Relaxed structures: Sc4Au3In

One point defect at a time was put into Sc4Au3In: Sc-on-Au antisite (8-fold site); Au vacancy (14-fold site). The perfect cell has 32 atoms. Its lattice was held, and the atoms relaxed.

Sc4Au3In (R-3m), relaxed in r2SCAN+SOC:
{"group": "R-3m", "cell": {"a": 4.828, "c": 23.73}, "sites": [["Au", "3a", 0, 0, 0], ["Au", "6c", 0, 0, 0.2395], ["In", "3b", 0, 0, 0.5], ["Sc", "6c", 0, 0, 0.1185], ["Sc", "6c", 0, 0, 0.3704]]}

A neutral Sc-on-Au antisite (8-fold site) in Sc4Au3In (R-3m), 32-atom cell, relaxed in r2SCAN:
{"group": "R-3m", "cell": {"a": 9.68, "c": 23.753}, "sites": [["Au", "6c", 0, 0, 0.2434], ["Au", "9e", 0, 0.5, 0], ["Au", "18h", 0.0357, 0.5178, 0.7467], ["In", "3b", 0, 0, 0.5], ["In", "9d", 0, 0.5, 0.5], ["Sc", "3a", 0, 0, 0], ["Sc", "6c", 0, 0, 0.1271], ["Sc", "6c", 0, 0, 0.374], ["Sc", "18h", 0.008, 0.504, 0.121], ["Sc", "18h", 0.0176, 0.5088, 0.3715]]}

A neutral Sc-on-Au antisite (8-fold site) in Sc4Au3In (R-3m), 32-atom cell, relaxed in PBEsol:
{"group": "R-3m", "cell": {"a": 9.594, "c": 23.555}, "sites": [["Au", "6c", 0, 0, 0.2434], ["Au", "9e", 0, 0.5, 0], ["Au", "18h", 0.0273, 0.5136, 0.75], ["In", "3b", 0, 0, 0.5], ["In", "9d", 0, 0.5, 0.5], ["Sc", "3a", 0, 0, 0], ["Sc", "6c", 0, 0, 0.1264], ["Sc", "6c", 0, 0, 0.3732], ["Sc", "18h", 0.0061, 0.503, 0.1207], ["Sc", "18h", 0.0145, 0.5072, 0.3712]]}

A neutral Sc-on-Au antisite (8-fold site) in Sc4Au3In (R-3m), 32-atom cell, relaxed in r2SCAN+SOC:
{"group": "R-3m", "cell": {"a": 9.657, "c": 23.73}, "sites": [["Au", "6c", 0, 0, 0.2426], ["Au", "9e", 0, 0.5, 0], ["Au", "18h", 0.0365, 0.5183, 0.7466], ["In", "3b", 0, 0, 0.5], ["In", "9d", 0, 0.5, 0.5], ["Sc", "3a", 0, 0, 0], ["Sc", "6c", 0, 0, 0.1269], ["Sc", "6c", 0, 0, 0.3738], ["Sc", "18h", 0.0081, 0.5041, 0.1207], ["Sc", "18h", 0.018, 0.509, 0.3715]]}

A neutral Au vacancy (14-fold site) in Sc4Au3In (R-3m), 32-atom cell, relaxed in r2SCAN:
{"group": "R3m", "cell": {"a": 9.68, "c": 23.753}, "sites": [["Au", "3a", 0, 0, 0.2324], ["Au", "3a", 0, 0, 0.9909], ["Au", "9b", 0.1709, 0.3417, 0.3365], ["Au", "9b", 0.1719, 0.3437, 0.0942], ["Au", "9b", 0.1728, 0.3457, 0.577], ["In", "3a", 0, 0, 0.4981], ["In", "9b", 0.1694, 0.3388, 0.8327], ["Sc", "3a", 0, 0, 0.1124], ["Sc", "3a", 0, 0, 0.3697], ["Sc", "3a", 0, 0, 0.6328], ["Sc", "3a", 0, 0, 0.8742], ["Sc", "9b", 0.1673, 0.3345, 0.7037], ["Sc", "9b", 0.169, 0.3379, 0.2165], ["Sc", "9b", 0.1697, 0.3393, 0.9631], ["Sc", "9b", 0.1705, 0.3411, 0.4532]]}

A neutral Au vacancy (14-fold site) in Sc4Au3In (R-3m), 32-atom cell, relaxed in PBEsol:
{"group": "R3m", "cell": {"a": 9.594, "c": 23.555}, "sites": [["Au", "3a", 0, 0, 0.233], ["Au", "3a", 0, 0, 0.9893], ["Au", "9b", 0.1698, 0.3395, 0.3362], ["Au", "9b", 0.1719, 0.3438, 0.0942], ["Au", "9b", 0.1737, 0.3475, 0.5773], ["In", "3a", 0, 0, 0.4979], ["In", "9b", 0.1708, 0.3416, 0.8331], ["Sc", "3a", 0, 0, 0.1118], ["Sc", "3a", 0, 0, 0.3703], ["Sc", "3a", 0, 0, 0.6329], ["Sc", "3a", 0, 0, 0.8722], ["Sc", "9b", 0.1673, 0.3346, 0.7041], ["Sc", "9b", 0.1693, 0.3386, 0.963], ["Sc", "9b", 0.1696, 0.3392, 0.2165], ["Sc", "9b", 0.1712, 0.3424, 0.4535]]}

A neutral Au vacancy (14-fold site) in Sc4Au3In (R-3m), 32-atom cell, relaxed in r2SCAN+SOC:
{"group": "R3m", "cell": {"a": 9.657, "c": 23.73}, "sites": [["Au", "3a", 0, 0, 0.2304], ["Au", "3a", 0, 0, 0.989], ["Au", "9b", 0.1712, 0.3424, 0.3371], ["Au", "9b", 0.1725, 0.3449, 0.0952], ["Au", "9b", 0.1747, 0.3495, 0.5768], ["In", "3a", 0, 0, 0.4982], ["In", "9b", 0.1705, 0.341, 0.8326], ["Sc", "3a", 0, 0, 0.1107], ["Sc", "3a", 0, 0, 0.3701], ["Sc", "3a", 0, 0, 0.6332], ["Sc", "3a", 0, 0, 0.873], ["Sc", "9b", 0.1676, 0.3352, 0.7033], ["Sc", "9b", 0.1694, 0.3388, 0.2174], ["Sc", "9b", 0.17, 0.34, 0.9631], ["Sc", "9b", 0.1705, 0.3409, 0.4533]]}
